Computed properties of Pd6Ni2AuSn3 (C2/m)

Pd6Ni2AuSn3 was derived from Pd2NiSn (Fmmm) by replacing 33.3% of the Ni by Ag in an ordered pattern, then replacing Ag by Au.

VASP relaxed the cell in r2SCAN, with PBE PAW potentials (Ni, Pd, Sn_d, Au), a 450 eV cutoff, Gaussian smearing of 0.1 eV. A copy was also relaxed with PBEsol (VASP), the machine-learned potential MACE-MPA-0 and SG4 (VASP).

Computing times, on virtual CPUs of a shared Intel Xeon server
Method | k-points | One run
r2SCAN (VASP) | 6×6×5 | not given
r2SCAN (GPAW) | 6×6×5 | 14 min on 8 CPUs
PBEsol (VASP) | 6×6×5 | not given
SG4 (VASP) | 6×6×5 | not given
MACE-MPA-0 | n/a | under 1 s on 1 CPU
One run is the wall time to compute the 12-atom cell from scratch, at fixed geometry with those k-points, plus any analysis of its bands, orbitals and charges, which differs between methods.

The properties listed below are for a state with no moment on Ni. SG4 is a GGA for solids, built on the semiclassical atom's expansion to fourth order. The density of states is a broadened average over interpolated bands, and can be 20% or more from the value at the Fermi level itself.

Method | Formation energy (eV/atom) | Volume per atom (Å³) | Bulk modulus (GPa) | Density of states within 0.4 eV of E_F (states/eV per atom)
r2SCAN | −0.336 | 15.64 | n/a | 0.35
PBEsol | −0.399 | 15.29 | n/a | 0.36
MACE-MPA-0 | −0.353 | 16.13 | 139 | n/a
SG4 | n/a | 15.27 | n/a | 0.36

It has no band gap in r2SCAN, and the states at the Fermi level are mainly Pd d and Ni d.

At 0 K, MACE-MPA-0 finds no imaginary vibration at the zone centre.

data_Pd6Ni2AuSn3
_symmetry_space_group_name_H-M 'C2/m'
_symmetry_Int_Tables_number 12
_cell_length_a 9.685
_cell_length_b 5.656
_cell_length_c 6.851
_cell_angle_alpha 90
_cell_angle_beta 90.89
_cell_angle_gamma 90
loop_
_atom_site_label
_atom_site_fract_x
_atom_site_fract_y
_atom_site_fract_z
Au1 0 0.5 0.5
Ni1 0.1643 0 0.1705
Pd1 0.25 0.25 0.5
Pd2 0.4166 0.2525 0.1616
Sn1 0 0 0.5
Sn2 0.674 0 0.1555